Relaxed structures: Pb3SSe2

In Pb3SSe2, one Se atom in 8 (site 1 of 2) was replaced by P or As. All runs used one cell of 24 atoms, in which the atoms and the lattice relaxed.

Pb3SSe2 (P-1), relaxed in r2SCAN (our DFT code):
{"group": "P-1", "cell": {"a": 4.321, "b": 7.482, "c": 11.432, "alpha": 109.09, "beta": 100.84, "gamma": 90.0}, "sites": [["Pb", "1a", 0, 0, 0], ["Pb", "1e", 0.5, 0.5, 0], ["Pb", "2i", 0.1624, 0.8379, 0.325], ["Pb", "2i", 0.3332, 0.675, 0.6666], ["S", "2i", 0.419, 0.085, 0.838], ["Se", "2i", 0.0838, 0.4164, 0.1676], ["Se", "2i", 0.2528, 0.2513, 0.5057]]}

Pb3SSe2 (P-1), relaxed in PBEsol (our DFT code):
{"group": "P-1", "cell": {"a": 4.269, "b": 7.391, "c": 11.295, "alpha": 109.09, "beta": 100.82, "gamma": 90.0}, "sites": [["Pb", "1a", 0, 0, 0], ["Pb", "1e", 0.5, 0.5, 0], ["Pb", "2i", 0.1624, 0.4863, 0.3248], ["Pb", "2i", "1/3", 0.9907, 0.6667], ["S", "2i", 0.4192, 0.7533, 0.8384], ["Se", "2i", 0.0839, 0.7514, 0.168], ["Se", "2i", 0.2532, 0.2549, 0.5065]]}

Pb3SSe2 (P-1), relaxed in SG4 (VASP):
{"group": "P-1", "cell": {"a": 4.259, "b": 7.374, "c": 11.271, "alpha": 70.91, "beta": 79.17, "gamma": 89.99}, "sites": [["Pb", "1a", 0, 0, 0], ["Pb", "1e", 0.5, 0.5, 0], ["Pb", "2i", 0.1622, 0.4855, 0.6755], ["Pb", "2i", 0.3333, 0.9901, 0.3334], ["S", "2i", 0.4194, 0.7534, 0.1612], ["Se", "2i", 0.0841, 0.7515, 0.8318], ["Se", "2i", 0.2535, 0.2552, 0.4929]]}

Pb3SSe2 (P-1), relaxed in r2SCAN+rVV10+SOC (our DFT code):
{"group": "P-1", "cell": {"a": 4.287, "b": 7.425, "c": 11.341, "alpha": 109.1, "beta": 100.82, "gamma": 90.01}, "sites": [["Pb", "1a", 0, 0, 0], ["Pb", "1e", 0.5, 0.5, 0], ["Pb", "2i", 0.1623, 0.4866, 0.3248], ["Pb", "2i", 0.3332, 0.9911, 0.6664], ["S", "2i", 0.4192, 0.7531, 0.8383], ["Se", "2i", 0.0839, 0.7513, 0.1678], ["Se", "2i", 0.2531, 0.2547, 0.5062]]}

Pb3SSe2 (P-1), relaxed in HSE06 (our DFT code):
{"group": "P-1", "cell": {"a": 4.316, "b": 7.474, "c": 11.422, "alpha": 109.08, "beta": 100.87, "gamma": 90.02}, "sites": [["Pb", "1a", 0, 0, 0], ["Pb", "1e", 0.5, 0.5, 0], ["Pb", "2i", 0.1625, 0.8378, 0.325], ["Pb", "2i", 0.3333, 0.6748, 0.6666], ["S", "2i", 0.4189, 0.0849, 0.8378], ["Se", "2i", 0.0838, 0.4164, 0.1676], ["Se", "2i", 0.2527, 0.2512, 0.5055]]}

Pb3SSe2 (P-1), relaxed in optB88-vdW (CP2K):
{"group": "P-1", "cell": {"a": 4.374, "b": 7.574, "c": 11.57, "alpha": 109.09, "beta": 100.84, "gamma": 90.0}, "sites": [["Pb", "1a", 0, 0, 0], ["Pb", "1e", 0.5, 0.5, 0], ["Pb", "2i", 0.1625, 0.8379, 0.3252], ["Pb", "2i", 0.3333, 0.675, 0.6666], ["S", "2i", 0.4188, 0.0848, 0.8377], ["Se", "2i", 0.0836, 0.4163, 0.1675], ["Se", "2i", 0.2526, 0.251, 0.5054]]}

P substituting for Se (site 1 of 2) in Pb3SSe2 (P-1), 1 in 8, relaxed in r2SCAN (our DFT code):
24
Lattice="-2.4753 -4.3057 7.0074 2.4632 -4.2538 -6.9799 11.1972 -2.1242 0.0381" pbc="T T T"
Pb 2.482 -4.264 -6.887
Pb 5.291 -6.317 -4.67
P 3.31 -4.263 -4.069
Pb 1.313 -6.33 -3.504
Pb 1.301 -2.199 -3.534
Se 10.352 -6.391 -2.865
Pb 8.312 -4.233 -2.232
Se 6.159 -6.394 -1.706
Pb 3.991 -4.264 -1.233
Pb 4.045 -8.538 -1.086
S 2.025 -6.407 -0.565
S 2.048 -2.123 -0.566
Pb 11.16 -6.442 0.052
S 9.181 -4.267 0.64
S 9.207 -8.543 0.662
Pb 7.126 -6.398 1.217
Pb 7.082 -2.18 1.164
Se 5.035 -8.556 1.807
Se 5.053 -4.28 1.785
Pb 2.804 -6.519 2.32
Se 0.849 -4.286 2.934
Se 7.886 -6.417 4.14
Pb 5.792 -4.302 4.692
Se 3.687 -6.422 5.272

P substituting for Se (site 1 of 2) in Pb3SSe2 (P-1), 1 in 8, relaxed in PBEsol (our DFT code):
24
Lattice="-2.4474 -4.2528 6.921 2.4357 -4.1982 -6.8916 11.0709 -2.0977 0.0379" pbc="T T T"
Pb 2.457 -4.203 -6.796
Pb 5.244 -6.24 -4.607
P 3.274 -4.208 -4.018
Pb 1.3 -6.25 -3.45
Pb 1.292 -2.171 -3.477
Se 10.228 -6.31 -2.831
Pb 8.218 -4.177 -2.195
Se 6.09 -6.313 -1.685
Pb 3.95 -4.211 -1.205
Pb 3.996 -8.431 -1.067
S 1.993 -6.327 -0.562
S 2.009 -2.101 -0.569
Pb 11.04 -6.351 0.053
S 9.079 -8.442 0.639
S 9.075 -4.215 0.629
Pb 7.019 -2.148 1.147
Pb 7.054 -6.316 1.205
Se 4.971 -4.23 1.75
Se 4.981 -8.449 1.785
Pb 2.787 -6.43 2.29
Se 0.838 -4.233 2.896
Se 7.813 -6.335 4.093
Pb 5.733 -4.251 4.648
Se 3.635 -6.343 5.204

P substituting for Se (site 1 of 2) in Pb3SSe2 (P-1), 1 in 8, relaxed in SG4 (VASP):
24
Lattice="-2.4399 -4.2426 6.9028 2.4293 -4.1849 -6.8712 11.0472 -2.0932 0.0411" pbc="T T T"
Pb 2.454 -4.187 -6.773
Pb 5.237 -6.221 -4.592
P 3.267 -4.196 -4.005
Pb 1.292 -2.166 -3.467
Pb 1.3 -6.227 -3.442
Se 10.202 -6.295 -2.819
Pb 8.198 -4.163 -2.189
Se 6.071 -6.298 -1.677
Pb 3.939 -4.198 -1.199
Pb 3.984 -8.403 -1.06
S 1.984 -6.31 -0.557
S 1.996 -2.1 -0.566
Pb 11.022 -6.328 0.056
S 9.054 -8.423 0.642
S 9.058 -4.206 0.635
Pb 7.013 -2.14 1.142
Pb 7.049 -6.299 1.205
Se 4.956 -4.222 1.745
Se 4.976 -8.429 1.788
Pb 2.788 -6.412 2.283
Se 0.839 -4.225 2.892
Se 7.799 -6.32 4.088
Pb 5.722 -4.242 4.638
Se 3.622 -6.328 5.191

P substituting for Se (site 1 of 2) in Pb3SSe2 (P-1), 1 in 8, relaxed in r2SCAN+rVV10+SOC (our DFT code):
24
Lattice="-2.4543 -4.2729 6.9481 2.4412 -4.2154 -6.9175 11.1249 -2.1051 0.0476" pbc="T T T"
Pb 2.453 -4.223 -6.829
Pb 5.247 -6.261 -4.627
P 3.288 -4.225 -4.028
Pb 1.293 -6.279 -3.475
Pb 1.281 -2.177 -3.506
Se 10.29 -6.335 -2.827
Pb 8.25 -4.194 -2.208
Se 6.123 -6.338 -1.68
Pb 3.954 -4.228 -1.221
Pb 4.009 -8.467 -1.071
S 2.015 -6.355 -0.554
S 2.04 -2.104 -0.556
Pb 11.08 -6.385 0.062
S 9.133 -4.231 0.648
S 9.157 -8.471 0.67
Pb 7.076 -6.343 1.213
Pb 7.032 -2.164 1.158
Se 5.012 -8.485 1.803
Se 5.023 -4.245 1.775
Pb 2.781 -6.469 2.302
Se 0.853 -4.251 2.915
Se 7.849 -6.363 4.119
Pb 5.748 -4.267 4.656
Se 3.67 -6.372 5.235

P substituting for Se (site 1 of 2) in Pb3SSe2 (P-1), 1 in 8, relaxed in HSE06 (our DFT code):
24
Lattice="-2.4777 -4.2818 6.9834 2.4684 -4.2767 -6.9836 11.1772 -2.1275 0.0179" pbc="T T T"
Pb 2.481 -4.266 -6.891
Pb 5.285 -6.331 -4.691
P 3.31 -4.276 -4.079
Pb 1.314 -6.34 -3.518
Pb 1.303 -2.21 -3.544
Se 10.34 -6.407 -2.891
Pb 8.294 -4.25 -2.256
Se 6.154 -6.413 -1.733
Se 6.154 -2.132 -1.743
Pb 3.989 -4.275 -1.247
Pb 4.038 -8.556 -1.119
S 2.026 -6.413 -0.584
S 2.052 -2.134 -0.571
Pb 11.147 -6.427 0.019
S 9.197 -8.54 0.625
S 9.161 -4.266 0.614
Pb 7.076 -2.169 1.149
Pb 7.103 -6.384 1.184
Se 5.022 -8.551 1.77
Se 5.043 -4.267 1.761
Pb 2.801 -6.509 2.291
Se 0.846 -4.277 2.915
Se 7.867 -6.415 4.104
Pb 5.782 -4.292 4.663

P substituting for Se (site 1 of 2) in Pb3SSe2 (P-1), 1 in 8, relaxed in optB88-vdW (CP2K):
24
Lattice="-2.5104 -4.3566 7.0972 2.4976 -4.3163 -7.0771 11.3398 -2.1516 0.0315" pbc="T T T"
Pb 2.512 -4.33 -6.987
Pb 5.363 -6.412 -4.741
P 3.356 -4.321 -4.127
Pb 1.326 -6.422 -3.554
Pb 1.313 -2.23 -3.581
Se 10.486 -6.475 -2.911
Pb 8.417 -4.292 -2.271
Se 6.244 -6.478 -1.735
Pb 4.042 -4.325 -1.248
Pb 4.096 -8.654 -1.112
S 2.056 -6.49 -0.578
S 2.074 -2.149 -0.577
Pb 11.297 -6.523 0.041
S 9.3 -4.321 0.639
S 9.316 -8.651 0.653
Pb 7.213 -6.486 1.221
Pb 7.169 -2.207 1.173
Se 5.102 -8.666 1.819
Se 5.113 -4.334 1.8
Pb 2.84 -6.6 2.342
Se 0.861 -4.338 2.969
Se 7.988 -6.495 4.187
Pb 5.861 -4.356 4.752
Se 3.736 -6.5 5.337

As substituting for Se (site 1 of 2) in Pb3SSe2 (P-1), 1 in 8, relaxed in r2SCAN (our DFT code):
24
Lattice="-2.4825 -4.3131 7.0238 2.4703 -4.2651 -6.9987 11.2194 -2.1287 0.034" pbc="T T T"
Pb 2.481 -4.282 -6.94
Pb 5.334 -6.364 -4.698
As 3.32 -4.272 -4.078
Pb 1.287 -6.374 -3.506
Pb 1.278 -2.178 -3.531
Se 10.368 -6.403 -2.873
Pb 8.315 -4.251 -2.242
Se 6.172 -6.411 -1.712
Pb 4.006 -4.272 -1.191
Pb 4.054 -8.559 -1.095
S 2.03 -6.421 -0.569
S 2.049 -2.126 -0.57
Pb 11.182 -6.454 0.046
S 9.215 -8.554 0.65
S 9.196 -4.281 0.63
Pb 7.145 -6.42 1.202
Pb 7.111 -2.175 1.163
Se 5.048 -8.576 1.802
Se 5.079 -4.284 1.792
Pb 2.843 -6.499 2.313
Se 0.849 -4.294 2.939
Se 7.879 -6.432 4.139
Pb 5.8 -4.304 4.719
Se 3.694 -6.431 5.287

As substituting for Se (site 1 of 2) in Pb3SSe2 (P-1), 1 in 8, relaxed in PBEsol (our DFT code):
24
Lattice="-2.4554 -4.2607 6.9399 2.4443 -4.2112 -6.9135 11.0895 -2.1037 0.0306" pbc="T T T"
Pb 2.457 -4.22 -6.857
Pb 5.289 -6.29 -4.64
As 3.286 -4.221 -4.029
Pb 1.276 -6.296 -3.452
Pb 1.269 -2.15 -3.479
Se 10.24 -6.325 -2.843
Pb 8.182 -8.464 -2.241
Pb 8.221 -4.197 -2.208
Se 6.097 -6.333 -1.692
Pb 3.967 -4.218 -1.165
Pb 4.005 -8.451 -1.077
S 1.994 -6.343 -0.567
S 2.007 -2.108 -0.57
Pb 11.065 -6.362 0.043
S 9.087 -8.46 0.627
S 9.085 -4.232 0.616
Pb 7.048 -2.144 1.144
Pb 7.073 -6.341 1.185
Se 4.992 -8.473 1.778
Se 5.002 -4.24 1.759
Pb 2.828 -6.412 2.283
Se 0.835 -4.243 2.901
Se 7.797 -6.351 4.092
Se 3.637 -6.353 5.218

As substituting for Se (site 1 of 2) in Pb3SSe2 (P-1), 1 in 8, relaxed in SG4 (VASP):
24
Lattice="-2.4478 -4.2496 6.922 2.4386 -4.198 -6.8936 11.0663 -2.1001 0.0332" pbc="T T T"
Pb 2.451 -4.204 -6.835
Pb 5.283 -6.273 -4.623
As 3.282 -4.21 -4.016
Pb 1.266 -2.144 -3.467
Pb 1.271 -6.274 -3.447
Se 10.218 -6.311 -2.831
Pb 8.164 -8.442 -2.229
Pb 8.196 -4.182 -2.202
Se 6.08 -6.318 -1.686
Pb 3.955 -4.205 -1.156
Pb 3.988 -8.422 -1.07
S 1.991 -6.328 -0.563
S 1.995 -2.107 -0.57
Pb 11.044 -6.336 0.045
S 9.066 -8.444 0.629
S 9.075 -4.226 0.621
Pb 7.041 -2.132 1.139
Pb 7.066 -6.325 1.186
Se 4.992 -8.454 1.78
Se 4.993 -4.233 1.755
Pb 2.827 -6.389 2.273
Se 0.84 -4.235 2.897
Se 7.784 -6.338 4.084
Se 3.628 -6.339 5.206

As substituting for Se (site 1 of 2) in Pb3SSe2 (P-1), 1 in 8, relaxed in r2SCAN+rVV10+SOC (our DFT code):
24
Lattice="-2.4626 -4.2801 6.9666 2.4504 -4.2282 -6.9391 11.1412 -2.1113 0.0386" pbc="T T T"
Pb 2.451 -4.242 -6.882
Pb 5.294 -6.311 -4.654
As 3.3 -4.237 -4.042
Pb 1.27 -6.322 -3.477
Pb 1.261 -2.158 -3.502
Se 10.301 -6.349 -2.841
Pb 8.25 -4.213 -2.222
Se 6.133 -6.357 -1.692
Pb 3.969 -4.237 -1.177
Pb 4.014 -8.488 -1.081
S 2.019 -6.369 -0.562
S 2.039 -2.109 -0.564
Pb 11.099 -6.399 0.052
S 9.143 -4.247 0.631
S 9.16 -8.487 0.651
Pb 7.093 -6.368 1.196
Pb 7.058 -2.16 1.155
Se 5.023 -8.507 1.792
Se 5.048 -4.253 1.779
Pb 2.821 -6.447 2.294
Se 0.851 -4.26 2.918
Se 7.836 -6.379 4.113
Pb 5.753 -4.27 4.684
Se 3.672 -6.38 5.248

As substituting for Se (site 1 of 2) in Pb3SSe2 (P-1), 1 in 8, relaxed in HSE06 (our DFT code):
24
Lattice="-2.4837 -4.2933 7.0019 2.4784 -4.2856 -6.999 11.2013 -2.138 0.014" pbc="T T T"
Pb 2.479 -4.282 -6.942
Pb 5.333 -6.379 -4.713
As 3.324 -4.286 -4.086
Pb 1.29 -6.384 -3.516
Pb 1.282 -2.187 -3.536
Se 10.36 -6.424 -2.896
Pb 8.298 -4.272 -2.264
Se 6.172 -6.434 -1.734
Se 6.171 -2.134 -1.743
Pb 4.009 -4.286 -1.2
Pb 4.049 -8.58 -1.122
S 2.034 -6.427 -0.584
S 2.055 -2.14 -0.577
Pb 11.173 -6.445 0.016
S 9.207 -8.562 0.614
S 9.18 -4.286 0.605
Pb 7.108 -2.166 1.148
Pb 7.125 -6.412 1.173
Se 5.042 -8.577 1.769
Se 5.07 -4.279 1.766
Pb 2.846 -6.488 2.287
Se 0.848 -4.289 2.921
Se 7.866 -6.436 4.109
Pb 5.793 -4.301 4.694

As substituting for Se (site 1 of 2) in Pb3SSe2 (P-1), 1 in 8, relaxed in optB88-vdW (CP2K):
24
Lattice="-2.5188 -4.3598 7.1153 2.5079 -4.3354 -7.1042 11.3609 -2.1597 0.0217" pbc="T T T"
Pb 2.512 -4.353 -7.05
As 3.37 -4.337 -4.143
Pb 1.302 -6.47 -3.567
Pb 1.291 -2.213 -3.582
Se 10.505 -6.495 -2.927
Pb 8.416 -4.316 -2.292
Se 6.256 -6.502 -1.752
Pb 4.058 -4.339 -1.212
Pb 4.102 -8.683 -1.13
S 2.064 -6.509 -0.586
S 2.077 -2.156 -0.584
Pb 11.319 -6.537 0.026
S 9.33 -8.671 0.636
S 9.316 -4.34 0.624
Pb 7.23 -6.51 1.198
Pb 7.198 -2.2 1.168
Se 5.117 -8.69 1.807
Se 5.144 -4.342 1.806
Pb 2.879 -6.579 2.327
Pb 2.899 -2.13 2.325
Se 0.862 -4.347 2.973
Se 7.98 -6.511 4.18
Pb 5.868 -4.358 4.777
Se 3.745 -6.509 5.351
